Relaxed structures: CdZn3O4

In CdZn3O4, a fraction x of the Cd atoms was replaced by Mg. Every composition used one cell of 16 atoms with 2 of these sites, and the atoms and the lattice relaxed.

CdZn3O4 (Cm), relaxed in PBE (GPAW):
{"group": "Cm", "cell": {"a": 10.853, "b": 6.731, "c": 7.958, "beta": 132.72}, "sites": [["Cd", "2a", 0.3269, 0, 0.6696], ["Cd", "2a", 0.4241, 0, 0.3363], ["O", "2a", 0.1199, 0, 0.6617], ["O", "2a", 0.1653, 0.5, 0.6912], ["O", "2a", 0.2113, 0, 0.3148], ["O", "2a", 0.2204, 0.5, 0.3311], ["O", "4b", 0.3923, 0.2679, 0.1547], ["O", "4b", 0.4885, 0.2617, 0.8445], ["Zn", "2a", 0.3431, 0.5, 0.672], ["Zn", "2a", 0.4068, 0.5, 0.3258], ["Zn", "4b", 0.0814, 0.2478, 0.1634], ["Zn", "4b", 0.1683, 0.2528, 0.8361]]}

MgCdZn6O8 (Cm), relaxed in PBE (GPAW):
{"group": "Cm", "cell": {"a": 10.696, "b": 6.644, "c": 7.851, "beta": 132.68}, "sites": [["Cd", "2a", 0.1667, 0.5, 0.3395], ["Mg", "2a", 0.0921, 0, 0.6697], ["O", "2a", 0.3877, 0, 0.6674], ["O", "2a", 0.4162, 0.5, 0.6887], ["O", "2a", 0.4606, 0, 0.3367], ["O", "2a", 0.477, 0.5, 0.3339], ["O", "4b", 0.141, 0.236, 0.154], ["O", "4b", 0.2271, 0.2524, 0.8313], ["Zn", "2a", 0.0803, 0.5, 0.6733], ["Zn", "2a", 0.1664, 0, 0.3305], ["Zn", "4b", 0.3316, 0.2528, 0.1621], ["Zn", "4b", 0.4161, 0.2546, 0.8328]]}

MgZn3O4 (Cm), relaxed in PBE (GPAW):
{"group": "Cm", "cell": {"a": 10.535, "b": 6.568, "c": 7.744, "beta": 132.75}, "sites": [["Mg", "2a", 0.086, 0, 0.6687], ["Mg", "2a", 0.1669, 0.5, 0.3337], ["O", "2a", 0.3911, 0, 0.6665], ["O", "2a", 0.394, 0.5, 0.6632], ["O", "2a", 0.4763, 0.5, 0.3356], ["O", "2a", 0.4779, 0, 0.3339], ["O", "4b", 0.143, 0.2514, 0.1673], ["O", "4b", 0.226, 0.2496, 0.8327], ["Zn", "2a", 0.0828, 0.5, 0.6677], ["Zn", "2a", 0.1649, 0, 0.3302], ["Zn", "4b", 0.3333, 0.2499, 0.1664], ["Zn", "4b", 0.4173, 0.2539, 0.8338]]}
